Relaxed structures: TaCoNiSi3

Superlattices of TaCoNiSi3 and VCoNiSi3 were built with (10-10) interfaces. Each has n planes of Ta and then n of V, and n was varied. Indices refer to the conventional cell of the ordered crystal (R3m). Each stands free: its atoms and lattice relaxed, so the two kinds of layer share one in-plane lattice. The two pure crystals are given unstrained, in the same structure.

TaCoNiSi3 (R3m), relaxed in PBEsol (VASP):
{"group": "R3m", "cell": {"a": 3.851, "c": 19.362}, "sites": [["Co", "3a", 0, 0, 0.5032], ["Ni", "3a", 0, 0, 0.9976], ["Si", "3a", 0, 0, 0.374], ["Si", "3a", 0, 0, 0.6221], ["Si", "3a", 0, 0, 0.8764], ["Ta", "3a", 0, 0, 0.1267]]}

TaVCo2Ni2Si6 (Pm), 1 + 1 superlattice, relaxed in PBEsol (VASP):
{"group": "Pm", "cell": {"a": 6.607, "b": 3.813, "c": 6.738, "beta": 109.04}, "sites": [["Co", "1a", 0.4948, 0, 0.5055], ["Co", "1b", 0.0068, 0.5, 0.5024], ["Ni", "1a", 0.999, 0, 0.9965], ["Ni", "1b", 0.4974, 0.5, 0.9933], ["Si", "1a", 0.3697, 0, 0.125], ["Si", "1a", 0.6223, 0, 0.8679], ["Si", "1a", 0.8791, 0, 0.6267], ["Si", "1b", 0.1226, 0.5, 0.8664], ["Si", "1b", 0.3724, 0.5, 0.6259], ["Si", "1b", 0.8814, 0.5, 0.1278], ["Ta", "1b", 0.6264, 0.5, 0.379], ["V", "1a", 0.1281, 0, 0.3836]]}

TaVCo2Ni2Si6 (Pm), 2 + 2 superlattice, relaxed in r2SCAN (VASP):
{"group": "Pm", "cell": {"a": 7.752, "b": 3.82, "c": 10.884, "beta": 91.2}, "sites": [["Co", "1a", 0.0052, 0, 0.5054], ["Co", "1a", 0.4995, 0, 0.9919], ["Co", "1b", 0.2479, 0.5, 0.7506], ["Co", "1b", 0.7598, 0.5, 0.2455], ["Ni", "1a", 0.4939, 0, 0.5044], ["Ni", "1a", 0.9997, 0, 0.9981], ["Ni", "1b", 0.2447, 0.5, 0.2531], ["Ni", "1b", 0.7488, 0.5, 0.7504], ["Si", "1a", 0.2421, 0, 0.3803], ["Si", "1a", 0.2456, 0, 0.1234], ["Si", "1a", 0.2494, 0, 0.6287], ["Si", "1a", 0.7462, 0, 0.8753], ["Si", "1a", 0.7532, 0, 0.6275], ["Si", "1a", 0.7548, 0, 0.1198], ["Si", "1b", 0.0023, 0.5, 0.8731], ["Si", "1b", 0.0052, 0.5, 0.3789], ["Si", "1b", 0.4924, 0.5, 0.6301], ["Si", "1b", 0.4958, 0.5, 0.3774], ["Si", "1b", 0.4981, 0.5, 0.8703], ["Si", "1b", 0.9979, 0.5, 0.1242], ["Ta", "1a", 0.7546, 0, 0.3744], ["Ta", "1b", 0.5035, 0.5, 0.1218], ["V", "1a", 0.254, 0, 0.871], ["V", "1b", 0.0053, 0.5, 0.6244]]}

TaVCo2Ni2Si6 (Pm), 2 + 2 superlattice, relaxed in PBEsol (VASP):
{"group": "Pm", "cell": {"a": 7.742, "b": 3.813, "c": 10.868, "beta": 91.24}, "sites": [["Co", "1a", 0.0048, 0, 0.5055], ["Co", "1a", 0.4992, 0, 0.9922], ["Co", "1b", 0.2478, 0.5, 0.7505], ["Co", "1b", 0.7596, 0.5, 0.2458], ["Ni", "1a", 0.4939, 0, 0.5045], ["Ni", "1a", 0.9997, 0, 0.9979], ["Ni", "1b", 0.2447, 0.5, 0.2529], ["Ni", "1b", 0.7488, 0.5, 0.7506], ["Si", "1a", 0.2422, 0, 0.3801], ["Si", "1a", 0.247, 0, 0.1224], ["Si", "1a", 0.2483, 0, 0.6292], ["Si", "1a", 0.746, 0, 0.8756], ["Si", "1a", 0.7541, 0, 0.1202], ["Si", "1a", 0.7545, 0, 0.627], ["Si", "1b", 0.0037, 0.5, 0.8723], ["Si", "1b", 0.0045, 0.5, 0.3794], ["Si", "1b", 0.4925, 0.5, 0.63], ["Si", "1b", 0.4969, 0.5, 0.8707], ["Si", "1b", 0.4972, 0.5, 0.3767], ["Si", "1b", 0.9979, 0.5, 0.1243], ["Ta", "1a", 0.7542, 0, 0.3746], ["Ta", "1b", 0.5033, 0.5, 0.1221], ["V", "1a", 0.2539, 0, 0.871], ["V", "1b", 0.0051, 0.5, 0.6244]]}

VCoNiSi3 (R3m), relaxed in r2SCAN (VASP):
{"group": "R3m", "cell": {"a": 3.777, "c": 18.875}, "sites": [["Co", "3a", 0, 0, 0.5001], ["Ni", "3a", 0, 0, 0.0007], ["Si", "3a", 0, 0, 0.1251], ["Si", "3a", 0, 0, 0.3774], ["Si", "3a", 0, 0, 0.624], ["V", "3a", 0, 0, 0.8727]]}

VCoNiSi3 (R3m), relaxed in PBEsol (VASP):
{"group": "R3m", "cell": {"a": 3.771, "c": 18.859}, "sites": [["Co", "3a", 0, 0, 0.4999], ["Ni", "3a", 0, 0, 0.9993], ["Si", "3a", 0, 0, 0.3767], ["Si", "3a", 0, 0, 0.6225], ["Si", "3a", 0, 0, 0.8743], ["V", "3a", 0, 0, 0.1273]]}
